Crystal record: In3SbP2 (Cc)

This crystal was derived from GaP (F-43m) by replacing Ga by Al, then replacing 33.3% of the P by Sb in an ordered pattern, then replacing Al by In.

How was it computed?
The geometry is from PBE (VASP, 520 eV cutoff) under symmetry constraints. Values from the machine-learned potential MACE-MPA-0+D3(BJ) follow a separate relaxation.

Computing times, on virtual CPUs of a shared server
Method | k-points | One run
PBE (VASP) | 5×5×4 | 4.5 min on 2 CPUs
revTPSS (VASP) | 5×5×4 | 5.3 min on 4 CPUs
MACE-MPA-0+D3(BJ) | n/a | under 1 s on 1 CPU
One run is the wall time to compute the 12-atom cell from scratch, at fixed geometry with those k-points, plus any analysis of its bands, orbitals and charges, which differs between methods.

The formation energy's elemental references include orthorhombic P.

Where are the atoms?
Monoclinic, Cc (No. 9), with a = 7.560 Å, b = 13.122 Å, c = 7.541 Å, β = 109.2°
P 4a (0.208, 0.5832, 0.375), 4a (0.210, 0.2562, 0.374)
Sb 4a (0.208, 0.0843, 0.877)
In 4a (0.068, 0.0987, 0.483), 4a (0.106, 0.5815, 0.009), 4a (0.075, 0.2616, 0.006)

What does the calculation predict?
Formation energy (eV/atom): PBE gives −0.171, MACE-MPA-0+D3(BJ) gives −0.122
Volume per atom (Å³): PBE gives 29.43, MACE-MPA-0+D3(BJ) gives 28.29
Bulk modulus (GPa): MACE-MPA-0+D3(BJ) gives 61

It has no band gap in PBE.

What is known of its stability?
At 0 K, MACE-MPA-0+D3(BJ) finds no imaginary vibration at the zone centre.